Relaxed structures: V2Cr2C3

In V2Cr2C3, every Cr atom was replaced by Mn, W or Re. Each began in the structure of V2Cr2C3, and the atoms and the lattice relaxed within its symmetry.

V2Mn2C3 (C2/m), spin-polarized, relaxed in PBEsol (GPAW):
{"group": "C2/m", "cell": {"a": 9.59, "b": 2.911, "c": 4.953, "beta": 105.69}, "sites": [["C", "2a", 0, 0, 0], ["C", "4i", 0.2391, 0, 0.7424], ["Mn", "4i", 0.1532, 0, 0.3453], ["V", "4i", 0.1183, 0.5, 0.8713]]}

V2W2C3 (C2/m), relaxed in PBEsol (GPAW):
{"group": "C2/m", "cell": {"a": 9.738, "b": 2.964, "c": 5.122, "beta": 99.01}, "sites": [["C", "2a", 0, 0, 0], ["C", "4i", 0.248, 0.5, 0.2435], ["V", "4i", 0.1277, 0.5, 0.8828], ["W", "4i", 0.124, 0, 0.371]]}

V2Re2C3 (C2/m), relaxed in PBEsol (GPAW):
{"group": "C2/m", "cell": {"a": 9.721, "b": 2.88, "c": 5.067, "beta": 99.13}, "sites": [["C", "2a", 0, 0, 0], ["C", "4i", 0.243, 0.5, 0.2492], ["Re", "4i", 0.1126, 0, 0.3803], ["V", "4i", 0.1207, 0.5, 0.8583]]}

V2W2C3 (C2/m), held on the lattice of V2Cr2C3, relaxed in r2SCAN (VASP):
{"group": "C2/m", "cell": {"a": 9.635, "b": 2.896, "c": 5.026, "beta": 103.96}, "sites": [["C", "2a", 0, 0, 0], ["C", "4i", 0.2478, 0.5, 0.2358], ["V", "4i", 0.1232, 0.5, 0.8772], ["W", "4i", 0.1222, 0, 0.3775]]}

V2W2C3 (C2/m), held on the lattice of V2Cr2C3, relaxed in PBEsol (GPAW):
{"group": "C2/m", "cell": {"a": 9.582, "b": 2.88, "c": 4.99, "beta": 103.79}, "sites": [["C", "2a", 0, 0, 0], ["C", "4i", 0.2475, 0.5, 0.2353], ["V", "4i", 0.1229, 0.5, 0.8749], ["W", "4i", 0.1228, 0, 0.3771]]}
